Relaxed structures: SrMgGe3

Films of SrMgGe3 were cut with (001) or (110) faces. Each has the bulk's composition, and bare surfaces. Indices refer to the conventional cell of the ordered crystal (Cmcm). The in-plane lattice was held at the bulk's, and all atoms relaxed.

The (001) surface of SrMgGe3 (Cmcm), 8.1 Å film, relaxed in r2SCAN:
20
Lattice="13.7561 0.0454 0 -0.6959 4.2748 0 0 0 19.0568" pbc="T T F"
Ge 9.849 1.603 6.323
Ge 12.444 2.026 6.324
Ge 4.779 2.972 6.319
Sr 1.997 0.325 6.545
Mg 7.623 3.435 6.675
Mg 5.702 0.928 8.194
Ge 8.462 1.378 8.43
Ge 0.042 2.201 8.37
Ge 3.519 2.767 8.385
Sr 10.868 3.963 8.62
Sr 2.192 0.357 10.437
Ge 4.599 2.943 10.627
Ge 9.541 1.553 10.672
Ge 13.018 2.119 10.687
Mg 7.358 3.392 10.863
Mg 5.438 0.885 12.382
Sr 11.063 3.995 12.512
Ge 8.281 1.348 12.738
Ge 0.616 2.294 12.733
Ge 3.211 2.717 12.734

The (110) surface of SrMgGe3 (Cmcm), 8.5 Å film, relaxed in r2SCAN:
20
Lattice="3.9968 0 0 0 13.7561 0 0 0 20.8092" pbc="T T F"
Sr 0.999 11.67 6.818
Ge 0.999 3.643 7.161
Ge 2.998 5.047 7.458
Ge 2.998 0.052 7.69
Mg 2.998 7.663 7.918
Ge 0.999 1.319 8.327
Ge 2.998 10.229 8.788
Mg 0.999 5.776 9.35
Ge 0.999 8.689 9.568
Sr 2.998 2.754 10.26
Sr 0.999 12.423 10.549
Ge 2.998 6.488 11.241
Mg 2.998 9.401 11.459
Ge 0.999 4.948 12.022
Ge 2.998 0.102 12.482
Mg 0.999 7.514 12.892
Ge 0.999 1.369 13.12
Ge 0.999 10.13 13.351
Ge 2.998 11.534 13.648
Sr 2.998 3.507 13.992

The (110) surface of SrMgGe3 (Cmcm), 8.5 Å film, relaxed in PBEsol:
20
Lattice="4.0382 0 0 0 13.3768 0 0 0 20.8092" pbc="T T F"
Sr 1.01 11.029 6.873
Ge 1.01 3.429 7.133
Ge 3.029 4.874 7.323
Ge 3.029 13.229 7.566
Mg 3.029 7.561 7.95
Ge 1.01 1.056 8.341
Ge 3.029 10.128 9.013
Mg 1.01 5.555 9.198
Ge 1.01 8.481 9.73
Sr 3.029 2.645 10.113
Sr 1.01 12.113 10.696
Ge 3.029 6.277 11.079
Mg 3.029 9.203 11.611
Ge 1.01 4.631 11.796
Ge 3.029 0.325 12.469
Mg 1.01 7.197 12.86
Ge 1.01 1.53 13.243
Ge 1.01 9.884 13.486
Ge 3.029 11.329 13.676
Sr 3.029 3.729 13.936
